Relaxed structures: IrAl3

Films of IrAl3 were cut with (010), (100) or (110) faces. Each has the bulk's composition, and bare surfaces. The in-plane lattice was held at the bulk's, and all atoms relaxed.

The (010) surface of IrAl3 (Pnma), 11.5 Å film, relaxed in PBEsol:
24
Lattice="4.6816 0 0 0 7.0793 0 0 0 23.4638" pbc="T T F"
Al 4.522 1.273 6.822
Al 2.5 4.813 6.822
Al 2.075 0.107 7.826
Al 0.266 3.647 7.826
Ir 2.566 2.573 7.878
Ir 4.456 6.112 7.878
Al 4.052 1.114 9.434
Al 2.97 4.653 9.434
Al 1.752 2.359 10.262
Al 0.588 5.899 10.262
Ir 0.281 0.903 11.732
Al 4.356 3.444 11.732
Ir 2.06 4.443 11.732
Al 2.666 6.983 11.732
Al 1.752 2.359 13.202
Al 0.588 5.899 13.202
Al 4.052 1.114 14.03
Al 2.97 4.653 14.03
Al 2.075 0.107 15.638
Ir 2.566 2.573 15.586
Al 0.266 3.647 15.638
Ir 4.456 6.112 15.586
Al 4.522 1.273 16.642
Al 2.5 4.813 16.642

The (010) surface of IrAl3 (Pnma), 11.5 Å film, relaxed in r2SCAN (doubtful):
24
Lattice="4.2786 0 0 0 7.3836 0 0 0 23.4638" pbc="T T F"
Al 4.278 1.261 6.648
Al 2.14 4.952 6.648
Al 2.139 0.027 7.683
Al 0 3.719 7.683
Ir 2.14 2.492 7.905
Ir 0 6.184 7.905
Al 0 1.26 9.191
Al 2.139 4.952 9.191
Al 2.139 2.488 10.405
Al 0 6.179 10.405
Al 2.139 0.024 11.732
Ir 0 1.251 11.732
Al 0 3.716 11.732
Ir 2.139 4.943 11.732
Al 2.139 2.488 13.059
Al 0 6.179 13.059
Al 0 1.26 14.273
Al 2.139 4.952 14.273
Ir 2.14 2.492 15.558
Ir 0 6.184 15.558
Al 2.139 0.027 15.78
Al 0 3.719 15.78
Al 4.278 1.261 16.815
Al 2.14 4.952 16.815

The (100) surface of IrAl3 (Pnma), 10.6 Å film, relaxed in PBEsol:
24
Lattice="7.6337 0 0 0 4.6816 0 0 0 22.4457" pbc="T T F"
Al 4.345 2.507 6.405
Al 7.105 2.507 6.405
Ir 1.908 2.109 6.796
Al 5.725 0.274 7.63
Al 1.908 4.409 7.618
Ir 5.725 2.672 8.694
Al 0.507 1.894 8.838
Al 3.31 1.894 8.838
Al 4.301 4.204 10.08
Al 7.15 4.204 10.08
Ir 1.908 0.281 10.233
Al 5.725 2.024 11.145
Al 1.908 2.658 11.301
Ir 5.725 4.401 12.213
Al 0.484 0.477 12.365
Al 3.333 0.477 12.365
Al 4.323 2.787 13.607
Al 7.127 2.787 13.607
Ir 1.908 2.009 13.752
Al 5.725 0.272 14.828
Al 1.908 4.407 14.816
Ir 5.725 2.573 15.649
Al 0.528 2.175 16.041
Al 3.289 2.175 16.041

The (100) surface of IrAl3 (Pnma), 10.6 Å film, relaxed in r2SCAN (doubtful):
24
Lattice="7.7427 0 0 0 4.2786 0 0 0 22.4457" pbc="T T F"
Al 4.478 2.141 6.196
Al 7.136 2.141 6.196
Ir 1.936 2.14 6.475
Al 1.936 0.002 7.434
Al 5.807 0.001 7.487
Al 0.608 2.139 8.692
Al 3.264 2.139 8.692
Ir 5.807 2.142 8.871
Ir 1.936 4.277 9.932
Al 4.489 4.278 9.998
Al 7.125 4.278 9.998
Al 1.936 2.139 11.158
Al 5.807 2.139 11.287
Al 0.618 0.001 12.447
Al 3.254 0.001 12.447
Ir 5.807 0.002 12.514
Ir 1.936 2.136 13.575
Al 4.479 2.14 13.754
Al 7.135 2.14 13.754
Al 1.936 4.278 14.958
Al 5.807 4.277 15.012
Ir 5.807 2.139 15.97
Al 0.607 2.138 16.249
Al 3.265 2.138 16.249

The (110) surface of IrAl3 (Pnma), 7.8 Å film, relaxed in PBEsol:
24
Lattice="4.6816 0 0 0 10.411 0 0 0 19.7314" pbc="T T F"
Al 0.374 9.091 6.624
Ir 2.01 7.239 6.741
Al 1.973 4.717 7.129
Al 4.336 6.388 7.166
Al 2.051 1.576 7.351
Al 4.219 3.202 7.395
Ir 4.408 0.723 7.914
Al 2.736 9.211 8.03
Al 1.848 6.841 9.106
Ir 0.311 4.827 9.204
Al 0.558 2.329 9.742
Al 0.335 9.488 9.807
Al 2.676 4.107 9.925
Al 2.899 0.855 9.989
Ir 2.652 8.767 10.528
Al 4.189 6.753 10.625
Al 0.395 4.384 11.702
Ir 2.068 2.46 11.818
Al 1.878 10.393 12.337
Al 4.392 1.608 12.381
Al 1.995 7.206 12.566
Al 4.314 8.877 12.603
Ir 4.351 6.356 12.99
Al 2.715 4.503 13.107

The (110) surface of IrAl3 (Pnma), 7.8 Å film, relaxed in r2SCAN (doubtful):
24
Lattice="4.2786 0 0 0 10.698 0 0 0 19.7314" pbc="T T F"
Al 4.233 9.126 6.473
Ir 2.095 7.602 6.608
Al 4.232 6.518 6.978
Al 2.095 1.605 7.106
Al 2.095 4.914 7.095
Al 4.233 3.221 7.328
Ir 4.234 0.693 8.026
Al 2.094 9.644 7.96
Al 2.089 6.952 8.98
Ir 4.235 5.08 9.075
Al 2.098 0.79 9.825
Al 4.236 9.664 9.792
Al 4.237 2.481 9.906
Al 2.096 4.305 9.939
Ir 2.096 8.89 10.656
Al 4.228 7.017 10.752
Ir 2.095 2.579 11.705
Al 4.234 4.326 11.772
Al 2.094 0.05 12.404
Al 4.234 1.666 12.625
Al 4.234 9.056 12.636
Al 2.093 7.452 12.754
Ir 4.234 6.368 13.124
Al 2.094 4.843 13.258
